Relaxed structures: TiMo7

One point defect at a time was put into TiMo7: Ti vacancy; Mo vacancy (site 3 of 3). The perfect cell has 32 atoms. Its lattice was held, and the atoms relaxed.

TiMo7 (R-3m), relaxed in r2SCAN:
{"group": "R-3m", "cell": {"a": 8.898, "c": 10.929}, "sites": [["Mo", "6c", 0, 0, 0.3769], ["Mo", "18h", 0.0007, 0.5003, 0.1243], ["Mo", "18h", 0.0007, 0.5004, 0.375], ["Ti", "6c", 0, 0, 0.1269]]}

TiMo7 (R-3m), relaxed in PBEsol:
{"group": "R-3m", "cell": {"a": 8.837, "c": 10.855}, "sites": [["Mo", "6c", 0, 0, 0.3766], ["Mo", "18h", 0.0004, 0.5002, 0.1245], ["Mo", "18h", 0.0005, 0.5002, 0.3751], ["Ti", "6c", 0, 0, 0.1267]]}

A neutral Ti vacancy in TiMo7 (R-3m), 32-atom cell, relaxed in r2SCAN:
{"group": "R3m", "cell": {"a": 8.898, "c": 21.858}, "sites": [["Mo", "3a", 0, 0, 0.187], ["Mo", "3a", 0, 0, 0.311], ["Mo", "3a", 0, 0, 0.6888], ["Mo", "3a", 0, 0, 0.8114], ["Mo", "9b", 0.0002, 0.5001, 0.5623], ["Mo", "9b", 0.0011, 0.5006, 0.9377], ["Mo", "9b", 0.0024, 0.5012, 0.3128], ["Mo", "9b", 0.0028, 0.5014, 0.6881], ["Mo", "9b", 0.0031, 0.5015, 0.8119], ["Mo", "9b", 0.1668, 0.3337, 0.3956], ["Mo", "9b", 0.1682, 0.3365, 0.5208], ["Mo", "9b", 0.1689, 0.3379, 0.7702], ["Ti", "3a", 0, 0, 0.4354], ["Ti", "3a", 0, 0, 0.5634], ["Ti", "3a", 0, 0, 0.9411]]}

A neutral Ti vacancy in TiMo7 (R-3m), 32-atom cell, relaxed in PBEsol:
{"group": "R3m", "cell": {"a": 8.837, "c": 21.71}, "sites": [["Mo", "3a", 0, 0, 0.1885], ["Mo", "3a", 0, 0, 0.3115], ["Mo", "3a", 0, 0, 0.6888], ["Mo", "3a", 0, 0, 0.813], ["Mo", "9b", 0.0024, 0.5012, 0.8124], ["Mo", "9b", 0.0045, 0.5022, 0.5631], ["Mo", "9b", 0.1667, 0.3334, 0.2711], ["Mo", "9b", 0.1668, 0.3337, 0.771], ["Mo", "9b", 0.167, 0.3339, 0.3957], ["Mo", "9b", 0.1675, 0.335, 0.0206], ["Mo", "9b", 0.1679, 0.3359, 0.5214], ["Mo", "9b", 0.1682, 0.3363, 0.6451], ["Ti", "3a", 0, 0, 0.0594], ["Ti", "3a", 0, 0, 0.4367], ["Ti", "3a", 0, 0, 0.5643]]}

A neutral Mo vacancy (site 3 of 3) in TiMo7 (R-3m), 32-atom cell, relaxed in r2SCAN:
31
Lattice="-8.8975 0 0 4.4488 -7.7055 0 4.4488 -2.5685 7.2859" pbc="T T T"
Mo -2.227 -6.422 0.459
Mo -4.454 -2.565 0.473
Mo -0.001 -2.565 0.459
Mo 0.035 -7.701 1.344
Mo 2.238 -3.885 1.344
Ti 4.378 -7.664 1.364
Mo -2.227 -3.851 1.37
Mo -4.456 -5.12 2.284
Ti -0.003 -5.135 2.25
Mo -6.664 -1.289 2.287
Mo -2.243 -1.286 2.284
Mo -2.227 -6.435 3.182
Mo 2.23 -6.425 3.176
Mo -4.456 -2.564 3.165
Mo 0.011 -2.559 3.182
Mo -0.001 -7.709 4.101
Mo 4.448 -7.705 4.114
Mo -2.223 -3.854 4.102
Mo 2.227 -3.85 4.101
Mo 2.228 -8.997 4.999
Mo 6.671 -8.988 5.038
Ti 0.012 -5.144 5.037
Mo 4.457 -5.137 4.999
Mo -2.23 -6.449 5.943
Mo 2.239 -6.43 5.931
Ti -4.431 -2.578 5.873
Mo 0.021 -2.55 5.943
Mo -0.012 -7.698 6.833
Mo 4.447 -7.704 6.806
Mo -2.219 -3.856 6.842
Mo 2.212 -3.846 6.833

A neutral Mo vacancy (site 3 of 3) in TiMo7 (R-3m), 32-atom cell, relaxed in PBEsol:
31
Lattice="-8.8367 0 0 4.4183 -7.6528 0 4.4183 -2.5509 7.2367" pbc="T T T"
Mo -2.213 -6.379 0.456
Mo -4.422 -2.549 0.466
Mo 0 -2.547 0.456
Mo 0.033 -7.645 1.337
Mo 2.219 -3.859 1.337
Ti 4.353 -7.615 1.355
Mo -2.209 -3.826 1.362
Ti 0.002 -5.103 2.236
Mo -4.425 -5.089 2.267
Mo -6.619 -1.28 2.27
Mo -2.224 -1.276 2.267
Mo 2.212 -6.379 3.15
Mo -4.423 -2.548 3.149
Mo -2.21 -6.388 3.16
Mo 0.008 -2.545 3.16
Mo 0 -7.654 4.074
Mo 4.418 -7.653 4.083
Mo -2.206 -3.828 4.074
Mo 2.21 -3.826 4.074
Mo 2.21 -8.936 4.968
Mo 6.626 -8.927 5.005
Ti 0.012 -5.109 4.999
Mo 4.425 -5.099 4.968
Ti -4.406 -2.558 5.841
Mo -2.212 -6.401 5.9
Mo 2.221 -6.384 5.889
Mo 0.019 -2.536 5.9
Mo 4.419 -7.653 6.765
Mo -0.015 -7.648 6.787
Mo -2.207 -3.828 6.792
Mo 2.198 -3.815 6.787
